Relaxed structures from a DFT study of interstitial As in Cu2O (Pn-3m)

They can include metastable forms and reference structures, such as a clean host or a free molecule. Learned potentials proposed many of the starting structures, and made any amorphous part.

A periodic cell (1 As, 36 Cu and 18 O atoms, charge -3), relaxed in HSE06:
55
Lattice="0 -4.2466 -8.4931 -8.4931 0 4.2466 -4.2466 8.4931 0" pbc="T T T"
Cu -4.336 4.21 -8.438
O -2.88 0.85 -7.675
O -2.966 -3.119 -7.142
Cu -4.04 1.75 -6.595
Cu -6.136 3.99 -6.352
Cu -2.08 -0.069 -6.289
Cu -4.227 -2.141 -6.16
O -5.134 2.605 -5.476
O -9.507 3.224 -5.5
O -5.514 -1.127 -5.271
O -1.286 -1.032 -4.96
Cu -7.909 3.95 -4.608
Cu -10.464 2.101 -4.424
Cu -8.571 -0.011 -4.251
Cu -6.371 1.833 -4.346
Cu -4.235 3.955 -4.34
O -6.102 4.708 -4.259
Cu -6.648 -2.127 -4.141
Cu -2.32 1.998 -4.125
Cu -4.423 -0.167 -4.033
Cu -2.66 -2.024 -3.821
O -7.628 1.134 -3.175
O -7.794 -3.128 -3.027
O -3.319 0.977 -2.972
As -8.85 5.264 -2.88
Cu -8.558 2.66 -2.381
Cu -6.67 4.397 -2.273
Cu -4.15 6.275 -2.268
Cu -4.355 2.208 -2.095
Cu -2.047 -0.019 -2.038
Cu -6.55 0.283 -1.973
Cu -10.976 4.159 -1.996
Cu -8.766 -2.112 -1.831
Cu -4.02 -1.456 -1.632
O -5.431 3.361 -1.157
O -5.152 7.319 -1.124
O -9.843 3.064 -0.951
O -5.483 -0.506 -0.719
Cu -8.57 4.652 -0.557
Cu -4.177 4.215 -0.147
Cu -6.295 6.287 -0.06
Cu -6.451 2.314 -0.039
Cu -10.623 6.535 0.011
Cu -8.602 0.087 0.117
Cu -2.093 2.153 0.107
Cu -4.209 0.329 0.28
O -11.632 5.236 0.848
O -7.448 1.19 1.043
O -7.45 5.235 0.958
Cu -10.617 4.226 1.982
Cu -8.48 6.338 1.983
Cu -6.369 0.096 2.065
Cu -8.554 2.139 2.141
Cu -6.474 4.162 2.066
O -9.644 3.192 3.159

A periodic cell (1 As, 36 Cu and 18 O atoms, charge +1), relaxed in DD-RSH-CAM:
55
Lattice="0 -4.2466 -8.4931 -8.4931 0 4.2466 -4.2466 8.4931 0" pbc="T T T"
O -3.322 1.166 -7.505
Cu -4.195 -1.97 -6.475
Cu -4.41 2.189 -6.472
Cu -6.453 4.306 -6.413
Cu -2.308 0.243 -6.291
O -5.249 -0.882 -5.447
O -5.459 3.183 -5.377
O -9.516 3.089 -5.275
O -1.352 -0.616 -4.994
Cu -4.283 4.173 -4.412
Cu -4.292 0.152 -4.268
Cu -10.668 2.126 -4.273
Cu -6.416 2.091 -4.255
Cu -8.421 4.141 -4.266
Cu -5.755 -2.123 -4.222
Cu -2.251 -1.994 -4.202
Cu -8.456 -0.037 -4.201
Cu -2.083 2.05 -4.064
O -7.358 0.966 -3.161
O -7.439 5.277 -3.241
As -7.877 -3.169 -3.113
O -3.306 1.131 -3.077
O -10.382 5.17 -2.905
Cu -4.255 6.15 -2.41
Cu -2.262 -0.08 -2.192
Cu -6.432 4.214 -2.17
Cu -6.317 -0.049 -2.064
Cu -8.39 1.978 -2.051
Cu -4.354 2.179 -2.054
Cu -8.406 6.365 -2.085
Cu -8.702 -1.575 -1.831
Cu -10.919 3.645 -1.844
O -5.444 7.128 -1.445
O -5.228 -1.06 -1.016
O -5.417 3.218 -1.035
O -9.428 2.941 -0.917
Cu -0.101 -0.22 -0.507
Cu -6.442 6.286 -0.179
Cu -4.323 4.298 -0.058
Cu -10.565 6.322 -0.076
Cu -4.219 0.059 0.009
Cu -2.108 2.208 -0.032
Cu -8.467 4.173 0.014
Cu -6.357 2.136 0.093
Cu -8.513 0.174 0.229
O -11.608 5.138 0.84
O -3.162 1.166 1.01
O -7.478 5.358 0.99
O -7.303 1.087 1.248
Cu -10.573 4.213 2.04
Cu -6.405 4.337 2.041
Cu -8.512 6.343 2.093
Cu -6.278 -0.039 2.214
Cu -8.4 2.147 2.252
O -9.526 3.245 3.186

A periodic cell (1 As, 36 Cu and 18 O atoms, charge -1), relaxed in DD-RSH-CAM:
55
Lattice="0 -4.2466 -8.4931 -8.4931 0 4.2466 -4.2466 8.4931 0" pbc="T T T"
O -3.327 1.09 -7.331
Cu -3.974 2.928 -6.754
Cu -4.116 -2.171 -6.46
Cu -6.174 0.107 -6.463
Cu -6.335 4.19 -6.365
Cu -2.303 0.129 -6.195
O -5.056 -0.945 -5.513
O -9.621 2.854 -5.366
O -5.326 3.119 -5.311
O -1.402 -0.826 -4.916
Cu -6.265 -1.463 -4.267
Cu -4.262 0.198 -4.343
Cu -6.381 2.096 -4.266
Cu -8.612 4 -4.318
Cu -4.242 4.184 -4.313
Cu -2.367 -2.185 -4.171
Cu -8.541 0.024 -4.233
Cu -10.684 1.908 -4.24
Cu -2.12 2.114 -4.045
As -11.32 4.765 -3.595
O -7.384 1.019 -3.198
O -7.633 5.122 -3.242
O -3.431 1.265 -3.125
O -7.442 -2.076 -2.936
Cu -4.317 6.218 -2.384
Cu -2.435 -0.002 -2.295
Cu -6.501 4.199 -2.15
Cu -8.599 6.248 -2.155
Cu -6.31 0.031 -2.057
Cu -8.327 1.924 -1.96
Cu -4.422 2.27 -2.02
Cu -10.192 3.838 -1.899
Cu -8.75 -1.61 -1.812
O -5.638 7.194 -1.597
O -5.263 -1.098 -1.048
O -5.44 3.303 -0.958
O -9.208 2.847 -0.67
Cu -0.38 -0.211 -0.455
Cu -6.444 6.302 -0.25
Cu -10.577 6.291 -0.064
Cu -4.215 -0.063 0.014
Cu -2.054 2.047 -0.01
Cu -4.294 4.308 0.038
Cu -6.335 2.113 0.108
Cu -8.553 0.075 0.227
Cu -8.306 4.161 0.175
O -3.097 0.969 1.015
O -11.607 5.191 0.962
O -7.285 5.375 1.045
O -7.324 1.036 1.192
Cu -10.599 4.186 2.112
Cu -8.45 6.244 2.093
Cu -6.345 -0.176 2.152
Cu -8.411 2.085 2.245
O -9.551 3.154 3.201

A periodic cell (1 As, 36 Cu and 18 O atoms, charge -2, net moment 1 μB), relaxed in DD-RSH-CAM:
55
Lattice="0 -4.2466 -8.4931 -8.4931 0 4.2466 -4.2466 8.4931 0" pbc="T T T"
O -3.34 1.123 -7.45
O -3.112 -2.932 -7.14
Cu -4.264 2.892 -6.984
Cu -2.355 0.109 -6.34
Cu -6.385 -0.19 -6.233
Cu -6.329 4.357 -6.167
Cu -4.404 -2.143 -6.108
O -9.377 2.939 -5.467
O -5.268 3.157 -5.261
O -1.371 -0.896 -5.189
O -5.534 -1.216 -4.998
As -7.529 -3.993 -4.362
Cu -10.611 2.025 -4.332
Cu -8.495 4.058 -4.307
Cu -4.138 4.258 -4.309
Cu -2.31 -2.154 -4.219
Cu -8.482 -0.009 -4.217
Cu -4.409 0.046 -4.248
Cu -6.325 2.077 -4.243
Cu -6.375 -2.027 -3.541
O -3.296 1.235 -3.377
O -7.33 0.969 -3.159
O -7.559 5.173 -3.193
Cu -2.343 -0.037 -2.48
Cu -10.526 4.03 -2.406
Cu -4.271 6.302 -2.37
Cu -4.242 2.221 -2.173
Cu -6.4 4.163 -2.187
Cu -8.402 2.037 -2.135
Cu -8.392 6.389 -2.054
Cu -6.172 0.1 -1.983
O -6.827 -2.549 -1.856
Cu -8.515 -1.901 -1.699
O -5.731 7.116 -1.611
O -9.417 3.145 -1.105
O -5.317 3.18 -1.06
O -4.941 -0.837 -0.932
Cu -1.325 0.069 -0.16
Cu -6.39 6.129 -0.237
Cu -10.601 2.21 -0.105
Cu -8.61 0.081 0.031
Cu -6.327 2.073 0.008
Cu -8.366 4.131 -0.003
Cu -4.288 4.257 -0.006
Cu -10.352 6.507 0.014
Cu -4.027 0.216 0.22
Cu -2.149 2.382 0.178
O -11.501 5.343 0.941
O -7.377 0.997 1.039
O -7.201 5.099 1.028
Cu -6.288 -0.216 2.004
Cu -8.291 6.185 1.995
Cu -10.54 4.294 2.077
Cu -8.499 1.958 2.259
O -9.568 3.229 3.19

A periodic cell (1 As, 36 Cu and 18 O atoms, charge -1, net moment 2 μB), relaxed in DD-RSH-CAM:
55
Lattice="0 -4.2466 -8.4931 -8.4931 0 4.2466 -4.2466 8.4931 0" pbc="T T T"
O -3.298 1.15 -7.502
O -3.135 -2.955 -7.165
Cu -4.302 2.877 -6.88
Cu -2.317 0.107 -6.394
Cu -6.347 -0.144 -6.252
Cu -4.361 -2.079 -6.128
Cu -6.351 4.377 -6.146
O -9.427 2.946 -5.459
O -1.337 -0.932 -5.27
O -5.28 3.221 -5.202
O -5.494 -1.168 -5.034
Cu -4.396 0.076 -4.267
Cu -10.671 2.14 -4.331
Cu -8.512 4.091 -4.317
Cu -4.108 4.304 -4.251
As -11.789 4.377 -4.308
Cu -2.287 -2.144 -4.245
Cu -8.454 -0.076 -4.22
Cu -6.342 2.103 -4.229
Cu -6.389 -2.097 -3.584
O -3.307 1.262 -3.379
O -7.368 0.972 -3.188
O -7.542 5.189 -3.22
Cu -2.373 -0.022 -2.486
Cu -10.48 4.004 -2.383
Cu -4.289 6.303 -2.346
Cu -4.27 2.247 -2.187
Cu -6.404 4.174 -2.192
Cu -4.182 -2.095 -2.112
Cu -6.191 0.087 -2.054
Cu -8.401 2.039 -2.13
Cu -8.412 -1.917 -1.661
O -10.995 5.855 -1.704
O -5.778 7.109 -1.643
O -9.382 3.135 -1.062
O -4.969 -0.819 -0.967
O -5.338 3.186 -1.048
Cu -6.436 6.126 -0.271
Cu -1.335 -0.001 -0.146
Cu -10.594 2.213 -0.093
Cu -8.634 0.066 -0.001
Cu -6.346 2.067 0.01
Cu -8.337 4.13 0.026
Cu -4.285 4.273 -0.03
Cu -10.389 6.563 -0.01
Cu -4.034 0.215 0.176
Cu -2.142 2.315 0.161
O -7.39 0.953 1.025
O -7.216 5.146 1.045
O -11.444 5.387 1.023
Cu -6.348 -0.242 2.013
Cu -8.309 6.194 2.037
Cu -10.507 4.268 2.116
Cu -8.475 1.936 2.24
O -9.544 3.161 3.204

A periodic cell (1 As, 36 Cu and 18 O atoms, charge +1, net moment 2 μB), relaxed in DD-RSH-CAM:
55
Lattice="0 -4.2466 -8.4931 -8.4931 0 4.2466 -4.2466 8.4931 0" pbc="T T T"
Cu -0.267 -3.932 -8.253
O -3.144 1.181 -7.632
Cu -4.226 2.197 -6.494
Cu -6.369 4.267 -6.365
Cu -2.305 0.218 -6.32
Cu -4.291 -2.156 -6.232
O -5.258 3.207 -5.323
O -5.382 -1.127 -5.106
O -1.457 -0.641 -4.929
Cu -10.34 1.887 -4.557
Cu -8.222 3.935 -4.458
Cu -8.49 0.007 -4.264
Cu -6.3 2.104 -4.253
Cu -2.214 2.176 -4.255
As -10.613 4.309 -4.282
Cu -4.306 0.01 -4.159
Cu -4.259 4.265 -4.17
Cu -2.316 -2.03 -4.071
Cu -6.654 -1.846 -3.911
O -7.467 1.12 -3.189
O -3.195 1.078 -3.162
O -7.499 5.143 -3.214
O -7.901 -2.748 -2.701
Cu -8.633 2.187 -2.196
Cu -6.357 4.174 -2.166
Cu -8.535 6.286 -2.162
Cu -6.393 0.082 -2.096
Cu -2.116 0.073 -2.072
Cu -4.238 2.122 -2.114
Cu -4.165 6.467 -2.087
Cu -10.972 4.487 -1.919
Cu -8.929 -1.697 -1.708
O -9.792 3.264 -1.172
O -5.311 -1.07 -1.098
O -5.285 3.165 -1.07
O -5.207 7.605 -1.035
Cu -8.454 4.079 -0.207
Cu -6.176 6.3 -0.192
Cu -4.213 0.002 -0.064
Cu -4.185 4.26 -0.088
Cu -6.261 2.049 0.009
Cu -2.178 2.151 0
Cu -10.595 6.372 -0.007
Cu -8.534 0.156 0.188
O -7.051 4.91 0.649
O -3.244 1.079 1.091
O -11.63 5.334 1.094
O -7.17 0.934 1.153
Cu -8.058 5.953 1.699
Cu -5.96 -0.281 1.882
Cu -6.209 4.055 2.048
Cu -10.56 4.175 2.088
Cu -8.323 2.024 2.186
O -9.059 6.99 2.735
O -9.493 3.11 3.164

A periodic cell (1 As, 36 Cu and 18 O atoms, charge -3), relaxed in DD-RSH-CAM:
55
Lattice="0 -4.2466 -8.4931 -8.4931 0 4.2466 -4.2466 8.4931 0" pbc="T T T"
O -2.857 0.83 -7.689
O -2.979 -3.096 -7.151
Cu -4.011 1.729 -6.619
Cu -6.122 4.013 -6.351
Cu -2.051 -0.06 -6.289
Cu -4.227 -2.113 -6.16
O -5.111 2.583 -5.524
O -9.521 3.2 -5.533
O -5.524 -1.114 -5.279
O -1.262 -1.003 -4.945
Cu -7.944 3.968 -4.633
Cu -6.346 1.859 -4.374
Cu -10.463 2.084 -4.446
Cu -4.248 3.945 -4.318
O -6.114 4.671 -4.278
Cu -8.557 0 -4.245
Cu -6.623 -2.139 -4.123
Cu -4.424 -0.153 -4.061
Cu -2.351 1.976 -4.111
Cu -2.623 -2.035 -3.839
O -7.6 1.158 -3.205
O -7.828 -3.121 -3.036
O -3.316 0.938 -2.957
As -8.804 5.28 -2.843
Cu -8.6 2.599 -2.345
Cu -6.655 4.337 -2.294
Cu -4.139 6.265 -2.268
Cu -4.341 2.183 -2.09
Cu -2.035 -0.044 -2.038
Cu -6.568 0.309 -1.97
Cu -10.998 4.174 -2.01
Cu -8.772 -2.112 -1.814
Cu -4.082 -1.408 -1.598
O -5.408 3.341 -1.156
O -5.143 7.303 -1.123
O -9.908 3.042 -0.957
O -5.532 -0.449 -0.676
Cu -8.616 4.566 -0.501
Cu -4.152 4.201 -0.163
Cu -6.285 6.273 -0.069
Cu -6.451 2.324 -0.031
Cu -10.643 6.56 0.02
Cu -4.341 8.453 0.048
Cu -8.586 0.118 0.127
Cu -2.081 2.164 0.115
Cu -4.238 0.367 0.299
O -11.604 5.233 0.854
O -7.446 5.238 0.94
O -7.45 1.218 1.064
Cu -10.597 4.219 1.986
Cu -8.481 6.335 1.954
Cu -6.383 0.098 2.066
Cu -8.543 2.174 2.148
Cu -6.473 4.183 2.063
O -9.63 3.2 3.176

A periodic cell (36 Cu and 18 O atoms), relaxed in HSE06:
54
Lattice="0 -4.2466 -8.4931 -8.4931 0 4.2466 -4.2466 8.4931 0" pbc="T T T"
O -3.233 1.061 -7.439
Cu -4.274 -2.1 -6.357
Cu -2.148 0.025 -6.376
Cu -4.284 2.128 -6.374
Cu -6.387 4.271 -6.36
O -5.35 -1.049 -5.299
O -1.061 -1.013 -5.314
O -9.55 3.164 -5.281
O -5.34 3.188 -5.306
Cu -2.119 -2.088 -4.261
Cu -2.133 2.124 -4.25
Cu -4.266 4.252 -4.257
Cu -8.491 -4.242 -4.241
Cu -6.396 -2.116 -4.232
Cu -8.507 -0.001 -4.249
Cu -4.268 0.005 -4.245
Cu -10.638 2.111 -4.238
Cu -6.393 2.119 -4.241
Cu -8.492 4.253 -4.242
O -7.447 -3.18 -3.159
O -7.444 1.051 -3.174
O -3.187 1.058 -3.189
O -7.426 5.336 -3.205
Cu -8.502 -2.095 -2.116
Cu -4.234 -2.104 -2.129
Cu -6.365 0.004 -2.113
Cu -2.114 0.003 -2.134
Cu -8.505 2.12 -2.121
Cu -4.258 2.117 -2.136
Cu -10.624 4.247 -2.109
Cu -6.382 4.255 -2.147
Cu -4.235 6.375 -2.14
O -5.287 -1.047 -1.057
O -9.569 3.189 -1.068
O -5.335 3.178 -1.089
O -5.294 7.437 -1.076
Cu -8.479 0.024 0.012
Cu -4.237 0.023 0.012
Cu -6.373 2.124 0.004
Cu -2.136 2.146 -0.001
Cu -4.282 4.243 -0.02
Cu -8.502 4.258 -0.012
Cu -10.6 6.38 -0.006
Cu -6.364 6.382 -0.018
O -11.675 5.314 1.037
O -7.436 5.328 1.04
O -7.407 1.061 1.092
O -3.194 1.101 1.079
Cu -8.487 2.124 2.132
Cu -10.624 4.25 2.102
Cu -6.394 4.261 2.116
Cu -8.491 6.372 2.124
Cu -6.353 -0.009 2.151
O -9.567 3.191 3.169

A periodic cell (36 Cu and 18 O atoms), relaxed in DD-RSH-CAM:
54
Lattice="0 -4.2466 -8.4931 -8.4931 0 4.2466 -4.2466 8.4931 0" pbc="T T T"
O -3.191 1.083 -7.409
Cu -4.263 -2.111 -6.363
Cu -6.375 0.019 -6.36
Cu -2.128 0.014 -6.356
Cu -4.259 2.148 -6.357
Cu -6.386 4.267 -6.367
O -5.322 -1.052 -5.305
O -1.065 -1.055 -5.306
O -9.577 3.191 -5.309
O -5.326 3.209 -5.302
Cu -6.399 -2.13 -4.228
Cu -2.138 -2.108 -4.243
Cu -8.506 0.017 -4.238
Cu -4.275 0.021 -4.242
Cu -10.631 2.138 -4.235
Cu -6.387 2.147 -4.24
Cu -2.14 2.154 -4.237
Cu -8.517 4.257 -4.246
Cu -4.257 4.267 -4.239
O -7.457 -3.19 -3.168
O -7.447 1.084 -3.178
O -3.221 1.099 -3.187
O -7.454 5.327 -3.186
Cu -8.511 -2.115 -2.11
Cu -4.266 -2.104 -2.124
Cu -6.387 0.02 -2.12
Cu -2.152 0.032 -2.137
Cu -8.502 2.146 -2.11
Cu -4.273 2.159 -2.117
Cu -10.625 4.257 -2.106
Cu -6.389 4.276 -2.117
Cu -4.258 6.393 -2.132
O -5.324 -1.041 -1.062
O -5.33 7.459 -1.089
O -9.551 3.207 -1.039
O -5.326 3.222 -1.05
Cu -8.503 0.016 0.003
Cu -4.262 0.021 0.001
Cu -0.024 0.013 -0.008
Cu -2.136 2.142 0.005
Cu -6.384 2.152 0.008
Cu -8.487 4.276 0.015
Cu -4.258 4.275 0.016
Cu -10.625 6.387 0.004
Cu -6.375 6.401 -0.007
O -7.442 1.082 1.064
O -3.2 1.082 1.065
O -11.681 5.325 1.069
O -7.421 5.342 1.073
Cu -6.387 0.012 2.126
Cu -8.504 2.14 2.129
Cu -10.622 4.264 2.132
Cu -8.5 6.39 2.129
O -9.565 3.199 3.191

A periodic cell (1 As, 36 Cu and 18 O atoms, charge -1), relaxed in HSE06:
55
Lattice="0 -4.2466 -8.4931 -8.4931 0 4.2466 -4.2466 8.4931 0" pbc="T T T"
O -3.374 1.085 -7.239
Cu -3.918 2.994 -6.741
Cu -4.083 -2.254 -6.465
Cu -6.149 0.043 -6.443
Cu -6.297 4.125 -6.358
Cu -2.291 0.127 -6.153
O -5.036 -1.047 -5.507
O -9.652 2.807 -5.334
O -5.273 3.045 -5.309
O -1.363 -0.836 -4.893
Cu -6.327 -1.432 -4.292
Cu -8.6 0.049 -4.255
Cu -4.273 0.106 -4.313
Cu -6.393 2.069 -4.277
Cu -8.61 3.958 -4.315
Cu -4.231 4.168 -4.314
Cu -2.344 -2.215 -4.197
Cu -10.721 1.87 -4.182
Cu -2.126 2.139 -4.039
As -11.256 4.738 -3.609
O -7.652 5.128 -3.258
O -7.481 1.074 -3.199
O -3.458 1.264 -3.166
O -7.56 -2.086 -3.074
Cu -4.331 6.236 -2.387
Cu -2.439 0.043 -2.291
Cu -6.504 4.227 -2.159
Cu -8.617 6.281 -2.179
Cu -6.377 0.094 -2.076
Cu -4.436 2.274 -2.045
Cu -8.384 2.001 -1.939
Cu -8.76 -1.624 -1.837
Cu -10.202 3.957 -1.797
O -5.65 7.226 -1.604
O -5.317 -1.058 -1.097
O -5.423 3.337 -0.976
O -9.203 2.93 -0.605
Cu -0.274 -0.287 -0.491
Cu -6.428 6.331 -0.239
Cu -10.592 6.321 -0.074
Cu -4.239 -0.071 -0.006
Cu -2.054 2.009 -0.037
Cu -6.306 2.13 0.089
Cu -4.281 4.316 0.06
Cu -8.488 0.068 0.207
Cu -8.27 4.242 0.213
O -3.058 0.897 1.001
O -11.615 5.213 0.961
O -7.207 5.414 1.104
O -7.276 1.04 1.185
Cu -6.325 -0.21 2.137
Cu -10.621 4.192 2.114
Cu -8.431 6.241 2.132
Cu -8.407 2.073 2.221
O -9.566 3.135 3.173

A periodic cell (1 As, 36 Cu and 18 O atoms, charge +1), relaxed in HSE06:
55
Lattice="0 -4.2466 -8.4931 -8.4931 0 4.2466 -4.2466 8.4931 0" pbc="T T T"
O -3.204 1.285 -7.519
Cu -4.061 -2.069 -6.494
Cu -2.189 0.183 -6.469
Cu -6.24 0.053 -6.395
Cu -4.295 2.241 -6.389
Cu -6.362 4.191 -6.362
O -4.935 -0.827 -5.491
O -1.255 -0.921 -5.351
O -9.555 3.281 -5.412
O -5.336 3.206 -5.223
Cu -8.462 4.27 -4.358
Cu -2.232 -2.055 -4.275
Cu -6.048 -1.714 -4.31
Cu -4.095 0.249 -4.29
Cu -10.637 2.303 -4.333
Cu -8.428 -0.092 -4.227
Cu -6.345 2.075 -4.221
Cu -4.281 4.216 -4.082
As -7.517 -3.161 -3.569
O -7.326 0.929 -3.195
O -7.436 5.258 -3.24
O -3.208 1.309 -3.103
Cu -10.057 4.019 -2.536
Cu -2.313 -0.003 -2.22
Cu -8.503 6.298 -2.164
Cu -4.388 6.277 -2.203
Cu -6.278 -0.095 -2.111
Cu -8.346 1.963 -2.101
Cu -6.398 4.231 -2.114
Cu -4.293 2.272 -2.007
O -11.536 4.992 -1.814
Cu -8.496 -2.165 -1.519
O -5.732 7.139 -1.329
O -9.387 3.036 -1.07
O -5.268 -1.16 -1.037
O -5.371 3.264 -0.933
Cu -4.746 8.202 -0.189
Cu -4.243 -0.049 -0.01
Cu -8.634 0.054 -0.018
Cu -6.399 2.127 0.05
Cu -2.086 2.055 -0.011
Cu -10.574 2.196 0.018
Cu -8.469 4.128 0.05
Cu -4.253 4.373 0.007
Cu -6.596 6.183 -0.045
Cu -10.55 6.345 0.113
O -7.51 1.05 1.026
O -3.135 0.968 1.017
O -7.519 5.199 1.179
O -11.635 5.298 1.156
Cu -6.409 0.032 2.034
Cu -8.531 2.106 2.105
Cu -8.539 6.349 2.139
Cu -10.596 4.241 2.213
O -9.532 3.152 3.221

A periodic cell (1 As, 36 Cu and 18 O atoms, net moment 1 μB), relaxed in DD-RSH-CAM:
55
Lattice="0 -4.2466 -8.4931 -8.4931 0 4.2466 -4.2466 8.4931 0" pbc="T T T"
O -3.271 1.184 -7.526
O -3.157 -2.949 -7.182
Cu -4.282 2.873 -6.891
Cu -2.328 0.125 -6.4
Cu -6.376 -0.208 -6.199
Cu -6.376 4.378 -6.171
Cu -4.386 -2.117 -6.101
O -9.402 2.963 -5.488
O -1.369 -0.923 -5.268
O -5.311 3.212 -5.247
O -5.537 -1.251 -4.957
Cu -10.606 2.145 -4.336
Cu -8.466 4.083 -4.318
Cu -4.161 4.276 -4.263
As -11.731 4.446 -4.317
Cu -2.297 -2.14 -4.241
Cu -8.49 -0.034 -4.227
Cu -4.402 0.025 -4.243
Cu -6.344 2.086 -4.249
Cu -6.317 -2.103 -3.485
O -3.304 1.225 -3.377
O -7.364 0.965 -3.185
O -7.526 5.196 -3.192
Cu -2.34 -0.024 -2.457
Cu -10.471 3.961 -2.402
Cu -4.296 6.313 -2.351
Cu -4.253 2.232 -2.188
Cu -6.387 4.173 -2.165
Cu -8.401 2.042 -2.129
Cu -8.344 6.42 -2.073
Cu -6.182 0.123 -2.035
O -11.042 5.852 -1.79
Cu -8.476 -1.934 -1.677
O -5.725 7.144 -1.562
O -9.393 3.136 -1.057
O -4.981 -0.844 -0.981
O -5.31 3.176 -1.036
Cu -6.387 6.128 -0.21
Cu -1.304 0.064 -0.112
Cu -10.598 2.201 -0.082
Cu -8.652 0.072 -0.012
Cu -6.346 2.078 0.012
Cu -8.332 4.124 0.027
Cu -4.264 4.287 -0.032
Cu -10.419 6.542 -0.044
Cu -2.177 2.351 0.148
Cu -4.042 0.209 0.157
O -7.407 0.964 1.008
O -11.496 5.38 0.971
O -7.189 5.103 1.064
Cu -6.34 -0.238 1.969
Cu -8.295 6.17 2.027
Cu -10.542 4.291 2.087
Cu -8.518 1.986 2.179
O -9.571 3.202 3.19

A periodic cell (1 As, 36 Cu and 18 O atoms, charge -1), relaxed in DD-RSH-CAM:
55
Lattice="0 -4.2466 -8.4931 -8.4931 0 4.2466 -4.2466 8.4931 0" pbc="T T T"
O -3.32 1.09 -7.329
Cu -3.969 2.919 -6.733
Cu -4.101 -2.181 -6.476
Cu -6.157 0.104 -6.458
Cu -6.343 4.183 -6.365
Cu -2.297 0.131 -6.19
O -5.033 -0.959 -5.521
O -9.619 2.858 -5.362
O -5.335 3.114 -5.308
O -1.397 -0.821 -4.91
Cu -6.278 -1.472 -4.293
Cu -4.257 0.188 -4.335
Cu -6.389 2.089 -4.264
Cu -8.611 4.002 -4.309
Cu -4.256 4.185 -4.313
Cu -2.358 -2.184 -4.171
Cu -8.548 0.017 -4.246
Cu -10.68 1.912 -4.236
Cu -2.115 2.113 -4.038
As -11.305 4.753 -3.57
O -7.404 1.017 -3.204
O -7.629 5.128 -3.24
O -3.433 1.266 -3.128
O -7.482 -2.071 -2.978
Cu -4.333 6.22 -2.385
Cu -2.432 0.012 -2.283
Cu -8.607 6.252 -2.162
Cu -6.327 0.029 -2.069
Cu -6.5 4.206 -2.146
Cu -8.338 1.933 -1.964
Cu -4.425 2.272 -2.024
Cu -8.759 -1.611 -1.817
Cu -10.199 3.862 -1.839
O -5.633 7.21 -1.581
O -5.281 -1.1 -1.059
O -5.437 3.308 -0.959
O -9.195 2.846 -0.65
Cu -0.336 -0.252 -0.466
Cu -6.442 6.313 -0.238
Cu -10.597 6.293 -0.077
Cu -4.225 -0.071 0.003
Cu -2.058 2.047 -0.027
Cu -4.289 4.311 0.038
Cu -6.329 2.118 0.108
Cu -8.545 0.076 0.231
Cu -8.293 4.163 0.191
O -3.092 0.955 0.996
O -11.622 5.199 0.957
O -7.273 5.381 1.06
O -7.314 1.037 1.192
Cu -10.61 4.193 2.104
Cu -8.444 6.248 2.1
Cu -6.334 -0.172 2.15
Cu -8.408 2.084 2.239
O -9.559 3.154 3.182

A periodic cell (1 As, 36 Cu and 18 O atoms, net moment 1 μB), relaxed in DD-RSH-CAM:
55
Lattice="0 -4.2466 -8.4931 -8.4931 0 4.2466 -4.2466 8.4931 0" pbc="T T T"
O -3.171 1.165 -7.543
O -4.592 4.686 -6.879
Cu -4.014 -2.073 -6.439
Cu -2.136 0.176 -6.378
Cu -4.301 1.968 -6.307
Cu -6.325 4.038 -6.196
O -4.8 -0.644 -5.608
O -9.374 3.028 -5.542
O -1.115 -0.745 -5.151
O -5.379 2.872 -5.071
Cu -8.338 4.208 -4.493
Cu -10.549 2.107 -4.417
Cu -3.916 0.204 -4.259
Cu -2.112 -1.97 -4.168
Cu -6.256 -0.823 -4.195
Cu -8.692 -0.003 -4.107
Cu -4.317 4.062 -4.109
As -6.292 -3.137 -4.048
Cu -6.525 1.923 -4.034
O -7.39 5.282 -3.286
O -2.991 1.178 -3.019
O -7.678 1.027 -2.949
Cu -4.307 -2.113 -2.263
Cu -6.38 4.227 -2.177
Cu -4.234 6.284 -2.196
Cu -8.769 2.259 -2.13
Cu -11.385 4.213 -2.093
Cu -2.046 -0.024 -2.043
Cu -4.174 2.138 -2.015
Cu -8.949 -2.124 -1.921
Cu -6.509 0.048 -1.902
O -9.916 3.406 -1.261
O -5.301 -1.051 -1.054
O -5.323 3.2 -1.079
O -5.32 7.264 -1.107
Cu -8.676 4.253 -0.221
Cu -4.199 4.273 -0.074
Cu -6.413 6.199 -0.136
Cu -4.21 -0.081 0.046
Cu -2.11 2.03 0.044
Cu -6.326 2.155 0.031
Cu -10.626 2.274 0.023
Cu -10.627 6.37 -0.038
Cu -8.452 0.203 0.128
O -7.443 5.054 0.85
O -11.666 5.253 0.972
O -3.096 0.865 1.143
O -7.321 1.158 1.175
Cu -6.163 4.267 1.882
Cu -8.395 6.168 1.916
Cu -6.278 -0.006 2.14
Cu -10.612 4.22 2.099
Cu -7.975 2.159 2.855
O -9.618 3.176 3.223
Cu -12.479 8.356 3.963
